Tetragonal Ba2SrCr2O6 from first principles

The starting structure is that of Sr3Fe2O6 (I4/mmm), with Fe replaced by Cr, and the Sr on one of its sites replaced by Ba.

VASP relaxed the atoms and the lattice in PBE+U, with PBE PAW potentials (O, Cr_pv, Sr_sv, Ba_sv_GW), a 520 eV cutoff, Gaussian smearing of 0.05 eV, U = 3.7 eV on Cr d and 6×6×6 k-points along the computed cell's own vectors. r2SCAN was run once at that geometry, with no U, from the same starting spins. Its potential for Cr has the 3p shell in the core. The spins are collinear and spin–orbit coupling is left out, so no moment has an orbital part. An atom's moment is the part within a sphere round it, so the atoms' moments needn't add up to the cell's. In a test, such moments on V to Ni lay typically 0.2 to 0.4 μB from measured ordered moments. In a test, a search of spin orders like the one below ended with antiparallel spins for three in four known antiferromagnets, and with parallel ones for seven in eight ferromagnets.

Computing times, on virtual CPUs of a shared server
Method | k-points | Work | Runs | Total CPU time
PBE+U (VASP) | 6×6×6 | 1 cell of 11 atoms, relaxed | 6 | 3.2 h
r2SCAN (VASP) | 6×6×6 | 1 cell of 11 atoms, fixed geometry | 1 | 23 min
A total includes any relaxation, mostly from another method's geometry, and further runs for band edges, spin states, other properties or references, whose cells and meshes can differ.

The PBE+U formation energy is against the pure elements, each relaxed by the same method but with no U on Cr. It includes the fitted corrections of Wang et al. (2021) that the Materials Project uses: −0.687 eV for each O and −1.999 eV for each Cr. In a test on known compounds, such values lay typically 0.05 eV per atom from measured enthalpies, and over 0.18 in one case of ten. It doesn't show whether the crystal is stable against other compounds.

Net spin moment of the 11-atom cell: PBE+U gives 6.00 μB, r2SCAN gives 5.99 μB
Formation energy: PBE+U gives −2.732 eV/atom
Volume: PBE+U gives 15.23 Å³ per atom

In PBE+U the state given has parallel spins, and a gap at the computed k-points. Its spins started with sizes of 4 μB on Cr. The crystal was first relaxed from a start with parallel spins, and two other patterns of signs were then tried at that geometry. The first state is the one given. The nearest other had antiparallel spins that cancel, and lay within 1 meV per atom of Cr of it, above or below. So small a difference leaves the true order open. The relaxation kept the symmetry of the atoms and their starting spins. Any distortions of under 0.02 Å were then averaged out.

The crystal is tetragonal, I4/mmm (No. 139), with a = 4.011 Å, c = 20.825 Å. These and the sites are of the conventional cell, and the computed one has 11 atoms.

Element | Site | Position | Spin moment in PBE+U (μB) | Spin moment in r2SCAN (μB)
O | 4e | 0, 0, 0.1898 | −0.02 | 0.01
O | 8g | 0, 1/2, 0.0813 | −0.01 | 0.01
Cr | 4e | 0, 0, 0.0974 | 2.92 | 2.83
Sr | 2b | 0, 0, 1/2 | 0.00 | 0.01
Ba | 4e | 0, 0, 0.3204 | 0.00 | 0.00